Relaxed structures: PtNi3Si4

In PtNi3Si4, every Ni atom was replaced by Co, Pd or Ir. Each began in the structure of PtNi3Si4, and the atoms and the lattice relaxed within its symmetry.

PtIr3Si4 (P4mm), held on the lattice of PtNi3Si4, relaxed in PBE (VASP):
{"group": "P4mm", "cell": {"a": 3.239, "c": 9.592}, "sites": [["Ir", "1a", 0, 0, 0.338], ["Ir", "1b", 0.5, 0.5, 0.1594], ["Ir", "1b", 0.5, 0.5, 0.6648], ["Pt", "1a", 0, 0, 0.8372], ["Si", "1a", 0, 0, 0.079], ["Si", "1a", 0, 0, 0.5769], ["Si", "1b", 0.5, 0.5, 0.4234], ["Si", "1b", 0.5, 0.5, 0.9212]]}
